Monoclinic Cs5Rb3Te4 from first principles

This crystal was modelled from Cs2Te (Pnma) by replacing 37.5% of the Cs by Rb in an ordered pattern.

Structure relaxed by r2SCAN in our DFT code. Also run on that structure: the hybrid HSE06 (VASP). Relaxed separately: PBEsol (our DFT code) and SCAN+rVV10 (VASP).

Computing times, on virtual CPUs of a shared AMD EPYC server
Method | k-points | One run
r2SCAN (our DFT code) | 3×4×2 | 1.7 min on 1 CPU
PBEsol (our DFT code) | 3×4×2 | 60 s on 1 CPU
r2SCAN+D3(BJ) (our DFT code) | 3×4×2 | 67 s on 1 CPU
SCAN+rVV10 (VASP) | 3×4×2 | not given
HSE06 (VASP) | 2×3×1 | not given
One run is the wall time to compute the 12-atom cell from scratch, at fixed geometry with those k-points, plus any analysis of its bands, orbitals and charges, which differs between methods.

Spin-orbit coupling is left out of the properties listed below, though the crystal holds Te. SCAN+rVV10 is the meta-GGA SCAN with nonlocal correlation for dispersion forces. SCAN+rVV10 typically makes a semiconductor's gap 0.8 eV too narrow.

Monoclinic, Pm (No. 6), with a = 9.326 Å, b = 5.784 Å, c = 11.326 Å, β = 90.0°
Te 1b (0.742, 1/2, 0.6037), 1a (0.246, 0, 0.3843), 1a (0.746, 0, 0.1215), 1b (0.250, 1/2, 0.8972)
Cs 1b (0.526, 1/2, 0.3115), 1a (0.974, 0, 0.8295), 1b (0.028, 1/2, 0.1888), 1b (0.653, 1/2, 0.9257), 1b (0.151, 1/2, 0.5775)
Rb 1a (0.480, 0, 0.6584), 1a (0.352, 0, 0.0741), 1a (0.852, 0, 0.4278)

Band gap (eV): r2SCAN gives 2.24, HSE06 gives 2.53, PBEsol gives 1.76, SCAN+rVV10 gives 2.21
Formation energy (eV/atom): r2SCAN gives −1.230, PBEsol gives −1.013, SCAN+rVV10 gives −1.183
Volume per atom (Å³): r2SCAN gives 50.91, PBEsol gives 48.31, SCAN+rVV10 gives 49.21
Bulk modulus (GPa): PBEsol gives 11
Harmonic-mean electron mass (m_e): r2SCAN gives 0.290, PBEsol gives 0.256, SCAN+rVV10 gives 0.282
Harmonic-mean hole mass (m_e): r2SCAN gives 1.44, PBEsol gives 1.20
Mean electronic permittivity: r2SCAN gives 3.73, PBEsol gives 4.23

In r2SCAN the gap is direct; the valence edge is mainly Te p.

At 0 K, r2SCAN finds a vibration that is very soft or unstable.